Relaxed structures: Gd2Mo2O7

A uniaxial stress strained Gd2Mo2O7 along [001]. Positive strain is tensile. Indices refer to the conventional cell of the ordered crystal (Fd-3m). The atoms and the rest of the lattice relaxed, so that the only stress is the imposed one.

Gd2Mo2O7 (Fd-3m), spin-polarized, relaxed in PBEsol (VASP):
{"group": "Fd-3m", "origin": 2, "cell": {"a": 10.29}, "sites": [["Gd", "16c", 0, 0, 0], ["Mo", "16d", 0, 0, 0.5], ["O", "8a", 0.125, 0.125, 0.125], ["O", "48f", 0.0852, 0.375, 0.875]]}

Gd2Mo2O7 (Fd-3m), -0.5% uniaxial strain along [001], spin-polarized, relaxed in PBEsol (VASP):
{"group": "I4_1/amd", "origin": 2, "cell": {"a": 7.289, "c": 10.239}, "sites": [["Gd", "8d", 0, 0, 0.5], ["Mo", "8c", 0, 0, 0], ["O", "4b", 0, 0.25, 0.375], ["O", "8e", 0, 0.25, 0.085], ["O", "16g", 0.2103, 0.0397, 0.875]]}

Gd2Mo2O7 (Fd-3m), +0.5% uniaxial strain along [001], spin-polarized, relaxed in PBEsol (VASP):
{"group": "I4_1/amd", "origin": 2, "cell": {"a": 7.266, "c": 10.342}, "sites": [["Gd", "8d", 0, 0, 0.5], ["Mo", "8c", 0, 0, 0], ["O", "4b", 0, 0.25, 0.375], ["O", "8e", 0, 0.25, 0.0855], ["O", "16g", 0.2099, 0.0401, 0.875]]}

Gd2Mo2O7 (Fd-3m), +1% uniaxial strain along [001], spin-polarized, relaxed in PBEsol (VASP):
{"group": "I4_1/amd", "origin": 2, "cell": {"a": 7.255, "c": 10.393}, "sites": [["Gd", "8d", 0, 0, 0.5], ["Mo", "8c", 0, 0, 0], ["O", "4b", 0, 0.25, 0.375], ["O", "8e", 0, 0.25, 0.0857], ["O", "16g", 0.2097, 0.0403, 0.875]]}

Gd2Mo2O7 (Fd-3m), +1% uniaxial strain along [001], other dimensions held, spin-polarized, relaxed in PBEsol (VASP):
{"group": "I4_1/amd", "origin": 2, "cell": {"a": 7.277, "c": 10.393}, "sites": [["Gd", "8d", 0, 0, 0.5], ["Mo", "8c", 0, 0, 0], ["O", "4b", 0, 0.25, 0.375], ["O", "8e", 0, 0.25, 0.0852], ["O", "16g", 0.2096, 0.0404, 0.875]]}
